Sn5Ge9Si2 (R3m)

The starting structure is that of Ge (Fd-3m), with 1/8 of the Ge replaced by Si and 5/16 of the Ge replaced by Sn in one ordered arrangement.

We optimised the atoms and lattice with plane-wave r2SCAN in VASP, keeping the symmetry. For comparison we relaxed it with the machine-learned potential MACE-MPA-0.

Computing times, on virtual CPUs of a shared Intel Xeon server
Method | k-points | One run
r2SCAN (VASP) | 8×8×8 | 7.2 min on 16 CPUs
MACE-MPA-0 | n/a | under 1 s on 1 CPU
One run is the wall time to compute the 16-atom cell from scratch, at fixed geometry with those k-points, plus any analysis of its bands, orbitals and charges, which differs between methods.

The density of states is a broadened average over interpolated bands, and can be 20% or more from the value at the Fermi level itself.

The crystal is trigonal (R3m). Its primitive cell in extended XYZ format, in Å:
16
Lattice="4.1903 0 0 -2.0951 -3.6289 0 0 2.4193 -27.5708" pbc="T T T"
Si 2.095 -1.21 -16.881
Si 0 -2.419 -13.76
Ge 0 0 -0.17
Ge 2.095 1.21 -26.983
Ge 0 0 -20.449
Ge 2.095 1.21 -16.17
Ge 0 0 -10.211
Ge 2.095 -1.21 -9.457
Ge 2.095 -1.21 -6.988
Ge 0 -2.419 -6.237
Ge 0 -2.419 -3.775
Sn 2.095 1.21 -24.339
Sn 0 0 -23.07
Sn 2.095 -1.21 -19.486
Sn 0 0 -12.869
Sn 0 0 -2.829

Property | r2SCAN | MACE-MPA-0
Formation energy (eV/atom) | 0.100 | 0.078
Volume per atom (Å³) | 26.20 | 26.50
Bulk modulus (GPa) | n/a | 60
Density of states within 0.4 eV of E_F (states/eV per atom) | 0.08 | n/a

It has no band gap in r2SCAN, and the states at the Fermi level are mainly Sn p, Ge s and Ge p.

At 0 K, MACE-MPA-0 finds no imaginary vibration in a supercell of 64 atoms. In r2SCAN it is unstable against its elements.